Relaxed structures: ZrSnS4

A uniaxial stress strained a sheet of ZrSnS4 in its plane, at right angles to a shortest lattice vector. Positive strain is tensile. The atoms and the rest of the lattice relaxed, so that the only stress is the imposed one.

A sheet of ZrSnS4, +0.75% uniaxial strain in its plane, at right angles to a shortest lattice vector, relaxed in PBEsol (VASP):
6
Lattice="0 3.6253 0 -6.4252 0 0 0 0 15.9518" pbc="T T F"
S -4.253 0 6.519
S -1.028 1.813 6.516
Zr 0 0 7.976
Sn -3.213 1.813 7.976
S -2.172 0 9.433
S -5.397 1.813 9.436

A sheet of ZrSnS4, +1.5% uniaxial strain in its plane, at right angles to a shortest lattice vector, relaxed in PBEsol (VASP):
6
Lattice="0 3.6207 0 -6.473 0 0 0 0 15.9518" pbc="T T F"
S -4.287 0 6.525
S -1.038 1.81 6.522
Zr 0 0 7.976
Sn -3.236 1.81 7.976
S -2.186 0 9.427
S -5.435 1.81 9.43

A sheet of ZrSnS4, +3% uniaxial strain in its plane, at right angles to a shortest lattice vector, relaxed in PBEsol (VASP):
6
Lattice="0 3.6126 0 -6.5687 0 0 0 0 15.9518" pbc="T T F"
S -4.353 0 6.537
S -1.058 1.806 6.534
Zr 0 0 7.976
Sn -3.284 1.806 7.976
S -2.215 0 9.415
S -5.511 1.806 9.417

A sheet of ZrSnS4, +3% uniaxial strain in its plane, at right angles to a shortest lattice vector, relaxed in PBE (Quantum ESPRESSO):
6
Lattice="0 3.6624 0 -6.6756 0 0 0 0 15.9518" pbc="T T F"
S -4.425 0 6.531
S -1.07 1.831 6.532
Zr 0 0 7.976
Sn -3.338 1.831 7.976
S -2.251 0 9.42
S -5.606 1.831 9.419

A sheet of ZrSnS4, +3% uniaxial strain in its plane, at right angles to a shortest lattice vector, other dimensions held, relaxed in PBEsol (VASP):
6
Lattice="0 3.6303 0 -6.5687 0 0 0 0 15.9518" pbc="T T F"
S -4.352 0 6.54
S -1.057 1.815 6.539
Zr 0 0 7.976
Sn -3.284 1.815 7.976
S -2.216 0 9.412
S -5.512 1.815 9.413
